Relaxed structures: TiWGe2Si2

Films of TiWGe2Si2 with (110) faces were cut to different thicknesses. Each has the bulk's composition, and bare surfaces. Indices refer to the conventional cell of the ordered crystal (F222). The in-plane lattice was held at the bulk's, and all atoms relaxed.

The (110) surface of TiWGe2Si2 (F222), 4.1 Å film, relaxed in PBEsol:
12
Lattice="4.8023 0 0 0 8.696 0 0 0 16.3793" pbc="T T F"
Ge 2.35 4.235 6.514
Si 1.651 1.737 6.745
Ti 4.134 0.733 7.159
W 1.023 6.293 7.348
Si 3.403 6.857 7.567
Ge 4.58 4.059 7.703
Ge 1.53 8.407 8.676
Si 2.707 2.509 8.812
W 0.284 1.945 9.032
Ti 1.976 5.081 9.221
Si 4.459 6.085 9.635
Ge 3.76 8.583 9.866
